Relaxed structures: AlSCl

In AlSCl, one S atom in 12 was replaced by P, Se or Te. All runs used one cell of 36 atoms, in which the atoms and the lattice relaxed.

P substituting for S in AlSCl (C2/m), 1 in 12, spin-polarized, relaxed in r2SCAN+D3(BJ) (VASP):
36
Lattice="4.0116 5.5043 5.4664 -4.0116 5.5043 -5.4664 -9.6078 -5.5043 6.1314" pbc="T T T"
Cl -3.412 5.504 -3.808
Cl -7.561 1.909 -1.335
S -4.439 3.675 -0.897
Al -2.246 3.669 -0.161
Al -2.246 7.34 -0.161
Al -8.946 1.888 0.246
Al -4.592 1.839 0.447
Al -4.572 5.504 0.461
Al -11.466 0 0.921
S -2.402 1.84 1.193
S -2.374 5.504 1.188
S -2.402 9.169 1.193
P -9.199 0 1.566
S -9.172 3.726 1.564
Cl 0.777 3.673 1.629
Cl 0.777 7.336 1.629
Cl -6.056 1.843 1.952
Cl -6.023 5.504 1.968
Cl -3.573 0 4.13
Cl -3.549 3.595 4.132
Cl -10.382 -1.844 4.476
Cl -10.382 1.844 4.476
S -0.427 1.83 4.57
S -0.432 5.504 4.572
S -7.233 0 4.911
S -7.181 -3.699 4.981
S -7.181 3.699 4.981
Al 1.765 5.504 5.319
Al -5.029 0 5.634
Al -4.935 3.616 5.712
Al -0.58 3.665 5.913
Al -7.347 -1.835 6.279
Al -7.347 1.835 6.279
S -5.16 1.779 7.03
Cl -2.045 3.661 7.418
Cl -6.373 0 9.957

P substituting for S in AlSCl (C2/m), 1 in 12, spin-polarized, relaxed in rev-vdW-DF2 (VASP):
36
Lattice="3.9721 5.5256 5.4274 -3.9721 5.5256 -5.4274 -9.6198 -5.5256 6.1659" pbc="T T T"
Cl -3.41 5.526 -3.766
Cl -7.515 1.912 -1.297
S -4.429 3.69 -0.9
Al -2.222 3.682 -0.14
Al -2.222 7.369 -0.14
Al -8.893 1.877 0.319
Al -4.607 1.847 0.457
Al -4.582 5.526 0.476
Al -11.469 0 0.973
S -2.405 1.849 1.233
S -2.37 5.526 1.224
S -2.405 9.203 1.233
S -9.153 3.742 1.631
Cl 0.749 3.687 1.627
Cl 0.749 7.364 1.627
P -9.193 0 1.67
Cl -6.077 1.852 1.987
Cl -6.038 5.526 2.005
Cl -3.567 0 4.117
Cl -3.543 3.613 4.131
Cl -10.364 -1.857 4.509
S -0.457 1.836 4.527
Cl -10.364 1.857 4.509
S -0.46 5.526 4.529
S -7.25 0 4.9
S -7.192 -3.717 4.981
S -7.192 3.717 4.981
Al 1.751 5.526 5.306
Al -5.028 0 5.643
Al -4.921 3.649 5.747
Al -0.635 3.679 5.885
Al -7.381 -1.843 6.289
Al -7.381 1.843 6.289
S -5.181 1.784 7.058
Cl -2.105 3.674 7.415
Cl -6.394 0 9.954

Se substituting for S in AlSCl (C2/m), 1 in 12, relaxed in r2SCAN+D3(BJ) (VASP):
36
Lattice="4.0547 5.4814 5.5411 -4.0547 5.4814 -5.5411 -9.6037 -5.4814 6.1361" pbc="T T T"
Cl -3.332 5.481 -3.911
Cl -7.603 1.842 -1.371
S -4.437 3.655 -0.901
Al -2.247 3.654 -0.15
Al -2.247 7.309 -0.15
Al -9.072 1.854 0.122
Al -4.577 1.828 0.456
Al -4.582 5.481 0.458
Al -11.437 0 0.759
S -2.387 1.825 1.202
S -2.389 5.481 1.206
S -2.387 9.138 1.202
S -9.222 3.672 1.484
Se -9.16 0 1.643
Cl 0.78 3.653 1.648
Cl 0.78 7.31 1.648
Cl -6.054 5.481 1.946
Cl -6.037 1.841 1.956
Cl -3.555 0 4.172
Cl -3.548 3.64 4.17
Cl -10.384 -1.837 4.493
Cl -10.384 1.837 4.493
S -0.382 1.826 4.64
S -0.384 5.481 4.641
S -7.217 -3.658 4.931
S -7.226 0 4.924
S -7.217 3.658 4.931
Al 1.814 5.481 5.383
Al -5.029 0 5.658
Al -5.018 3.628 5.663
Al -0.523 3.654 5.997
Al -7.361 -1.826 6.285
Al -7.361 1.826 6.285
S -5.167 1.81 7.025
Cl -1.982 3.64 7.497
Cl -6.334 0 10.014

Se substituting for S in AlSCl (C2/m), 1 in 12, relaxed in rev-vdW-DF2 (VASP):
36
Lattice="4.0397 5.5035 5.521 -4.0397 5.5035 -5.521 -9.6197 -5.5035 6.1516" pbc="T T T"
Cl -3.346 5.503 -3.882
Cl -7.577 1.85 -1.363
S -4.435 3.67 -0.91
Al -2.231 3.669 -0.14
Al -2.231 7.338 -0.14
Al -9.059 1.861 0.145
Al -4.593 1.835 0.466
Al -4.599 5.503 0.467
Al -11.457 0 0.785
S -2.387 1.833 1.23
S -2.39 5.503 1.233
S -2.387 9.174 1.23
S -9.224 3.685 1.527
Se -9.163 0 1.69
Cl 0.754 3.668 1.657
Cl 0.754 7.339 1.657
Cl -6.061 1.85 1.984
Cl -6.081 5.503 1.972
Cl -3.543 0 4.162
Cl -3.537 3.653 4.158
Cl -10.374 -1.846 4.5
Cl -10.374 1.846 4.5
S -0.396 1.834 4.611
S -0.396 5.503 4.613
S -7.235 -3.672 4.918
S -7.24 0 4.913
S -7.235 3.672 4.918
Al 1.817 5.503 5.374
Al -5.028 0 5.665
Al -5.019 3.643 5.666
Al -0.553 3.668 5.987
Al -7.394 -1.833 6.292
Al -7.394 1.833 6.292
S -5.184 1.818 7.048
Cl -2.021 3.653 7.505
Cl -6.338 0 10

Te substituting for S in AlSCl (C2/m), 1 in 12, relaxed in r2SCAN+D3(BJ) (VASP):
36
Lattice="4.116 5.5085 5.6338 -4.116 5.5085 -5.6338 -9.6512 -5.5085 6.1679" pbc="T T T"
Cl -3.467 5.509 -4.049
Cl -7.677 1.882 -1.459
S -4.457 3.675 -0.901
Al -2.274 3.671 -0.138
Al -2.274 7.346 -0.138
Al -9.156 1.903 0.026
Al -4.589 1.837 0.451
Al -4.608 5.509 0.455
Al -11.561 0 0.705
S -2.403 1.828 1.195
S -2.414 5.509 1.209
S -2.403 9.189 1.195
S -9.305 3.713 1.403
Cl 0.812 3.665 1.664
Cl 0.812 7.352 1.664
Te -9.15 0 1.787
Cl -6.098 5.509 1.923
Cl -6.037 1.878 1.959
Cl -3.579 0 4.192
Cl -3.561 3.627 4.175
Cl -10.45 -1.869 4.546
Cl -10.45 1.869 4.546
S -0.341 1.834 4.733
S -0.348 5.509 4.737
S -7.254 -3.674 4.964
S -7.271 0 4.966
S -7.254 3.674 4.964
Al 1.863 5.509 5.465
Al -5.065 0 5.666
Al -5.04 3.605 5.66
Al -0.473 3.672 6.085
Al -7.389 -1.835 6.322
Al -7.389 1.835 6.322
S -5.189 1.796 7.037
Cl -1.921 3.631 7.593
Cl -6.362 0 10.099

Te substituting for S in AlSCl (C2/m), 1 in 12, relaxed in rev-vdW-DF2 (VASP):
36
Lattice="4.1019 5.5309 5.6092 -4.1019 5.5309 -5.6092 -9.6612 -5.5309 6.1723" pbc="T T T"
Cl -3.484 5.531 -4.015
Cl -7.642 1.89 -1.455
S -4.456 3.691 -0.91
Al -2.258 3.686 -0.13
Al -2.258 7.376 -0.13
Al -9.141 1.909 0.039
Al -4.604 1.844 0.459
Al -4.622 5.531 0.466
Al -11.579 0 0.723
S -2.402 1.835 1.221
S -2.411 5.531 1.235
S -2.402 9.226 1.221
S -9.299 3.723 1.441
Cl 0.785 3.678 1.676
Cl 0.785 7.384 1.676
Te -9.154 0 1.821
Cl -6.062 1.886 1.983
Cl -6.121 5.531 1.952
Cl -3.561 0 4.178
Cl -3.541 3.641 4.154
Cl -10.435 -1.882 4.539
Cl -10.435 1.882 4.539
S -0.354 1.84 4.699
S -0.358 5.531 4.701
S -7.271 -3.686 4.939
S -7.271 3.686 4.939
S -7.28 0 4.952
Al 1.87 5.531 5.449
Al -5.039 3.622 5.648
Al -5.058 0 5.669
Al -0.502 3.687 6.068
Al -7.414 -1.845 6.323
Al -7.414 1.845 6.323
S -5.197 1.808 7.051
Cl -1.96 3.645 7.592
Cl -6.356 0 10.068
